Relaxed structures: SnO

In a sheet of SnO, every Sn atom was replaced by Ni or Ge. Each began in the structure of SnO, and the atoms and the in-plane lattice relaxed within its symmetry.

A sheet of NiO, spin-polarized, relaxed in PBEsol (VASP):
4
Lattice="3.7745 0 0 0 3.7745 0 0 0 15.1998" pbc="T T F"
O 0.944 0.944 7.6
Ni 2.831 0.944 7.6
Ni 0.944 2.831 7.6
O 2.831 2.831 7.6
